Relaxed structures: LiTi2C

In LiTi2C, a fraction x of the Li atoms was replaced by Cd. Every composition used one cell of 12 atoms with 3 of these sites, and the atoms and the lattice relaxed.

LiTi2C (Cm), relaxed in PBEsol (our DFT code):
{"group": "Cm", "cell": {"a": 5.245, "b": 3.03, "c": 7.706, "beta": 103.2}, "sites": [["C", "2a", 0.3336, 0.5, 0.5007], ["Li", "2a", 0.4995, 0.5, 0.9989], ["Ti", "2a", 0.2175, 0, 0.6514], ["Ti", "2a", 0.4497, 0, 0.3499]]}

LiTi2C (Cm), relaxed in GAM (VASP):
{"group": "Cm", "cell": {"a": 5.265, "b": 3.041, "c": 7.611, "beta": 103.38}, "sites": [["C", "2a", 0.1666, 0, 0.4994], ["Li", "2a", 0.4999, 0.5, 0.0006], ["Ti", "2a", 0.0514, 0.5, 0.6533], ["Ti", "2a", 0.2818, 0.5, 0.3458]]}

LiTi2C (Cm), relaxed in r2SCAN (our DFT code):
{"group": "Cm", "cell": {"a": 5.287, "b": 3.054, "c": 7.802, "beta": 103.12}, "sites": [["C", "2a", 0.3337, 0.5, 0.5007], ["Li", "2a", 0.4995, 0.5, 0.9991], ["Ti", "2a", 0.217, 0, 0.6502], ["Ti", "2a", 0.4502, 0, 0.3509]]}

LiTi2C (Cm), relaxed in HSE06 (our DFT code):
{"group": "Cm", "cell": {"a": 5.25, "b": 3.033, "c": 7.773, "beta": 103.06}, "sites": [["C", "2a", 0.1661, 0, 0.4992], ["Li", "2a", 0.0013, 0, 0.0011], ["Ti", "2a", 0.0495, 0.5, 0.6489], ["Ti", "2a", 0.2829, 0.5, 0.3499]]}

Li2CdTi6C3 (Cm), spin-polarized, relaxed in GAM (VASP):
{"group": "Cm", "cell": {"a": 5.277, "b": 9.127, "c": 7.676, "beta": 104.16}, "sites": [["C", "2a", 0.1679, 0, 0.5028], ["C", "4b", 0.1668, 0.3334, 0.4986], ["Cd", "2a", 0.4991, 0.5, 0.9998], ["Li", "4b", 0.4986, 0.1669, 0.0006], ["Ti", "2a", 0.0565, 0.5, 0.6514], ["Ti", "2a", 0.2814, 0.5, 0.3465], ["Ti", "4b", 0.0533, 0.1668, 0.6519], ["Ti", "4b", 0.2785, 0.1656, 0.3473]]}

Li2CdTi6C3 (Cm), spin-polarized, relaxed in r2SCAN (our DFT code) (doubtful):
{"group": "Cm", "cell": {"a": 5.296, "b": 9.173, "c": 7.611, "beta": 103.75}, "sites": [["C", "2a", 0.3315, 0.5, 0.4965], ["C", "4b", 0.3344, 0.167, 0.5023], ["Cd", "2a", 0.4998, 0.5, 0.0001], ["Li", "4b", 0.4996, 0.1669, 0.9982], ["Ti", "2a", 0.2148, 0, 0.6541], ["Ti", "2a", 0.4426, 0, 0.3481], ["Ti", "4b", 0.2213, 0.3356, 0.6533], ["Ti", "4b", 0.4508, 0.3337, 0.3481]]}

Li2CdTi6C3 (Cm), spin-polarized, relaxed in HSE06 (our DFT code):
{"group": "Cm", "cell": {"a": 5.26, "b": 9.111, "c": 7.627, "beta": 103.73}, "sites": [["C", "2a", 0.168, 0, 0.5029], ["C", "4b", 0.1658, 0.3331, 0.4978], ["Cd", "2a", 0.0001, 0, 0.0005], ["Li", "4b", 0.0005, 0.3333, 0.0019], ["Ti", "2a", 0.0565, 0.5, 0.6508], ["Ti", "2a", 0.2846, 0.5, 0.3469], ["Ti", "4b", 0.0498, 0.1668, 0.651], ["Ti", "4b", 0.2788, 0.1646, 0.3473]]}

CdTi2C (Cm), relaxed in PBEsol (our DFT code):
{"group": "Cm", "cell": {"a": 5.307, "b": 3.063, "c": 7.384, "beta": 103.85}, "sites": [["C", "2a", 0.3327, 0.5, 0.4985], ["Cd", "2a", 0.0005, 0, 0.0008], ["Ti", "2a", 0.2187, 0, 0.6565], ["Ti", "2a", 0.4483, 0, 0.3451]]}

CdTi2C (Cm), relaxed in GAM (VASP):
{"group": "Cm", "cell": {"a": 5.35, "b": 3.089, "c": 7.585, "beta": 103.65}, "sites": [["C", "2a", 0.1671, 0, 0.5014], ["Cd", "2a", 0.4999, 0.5, 0.9995], ["Ti", "2a", 0.0504, 0.5, 0.6508], ["Ti", "2a", 0.2823, 0.5, 0.3474]]}

CdTi2C (Cm), relaxed in r2SCAN (our DFT code):
{"group": "Cm", "cell": {"a": 5.348, "b": 3.086, "c": 7.465, "beta": 103.77}, "sites": [["C", "2a", 0.3326, 0.5, 0.4982], ["Cd", "2a", 0.0006, 0, 0.001], ["Ti", "2a", 0.2183, 0, 0.6557], ["Ti", "2a", 0.4487, 0, 0.3459]]}

CdTi2C (Cm), relaxed in HSE06 (our DFT code):
{"group": "Cm", "cell": {"a": 5.323, "b": 3.07, "c": 7.493, "beta": 103.61}, "sites": [["C", "2a", 0.3326, 0.5, 0.4982], ["Cd", "2a", 0.0007, 0, 0.0007], ["Ti", "2a", 0.2175, 0, 0.654], ["Ti", "2a", 0.4495, 0, 0.348]]}
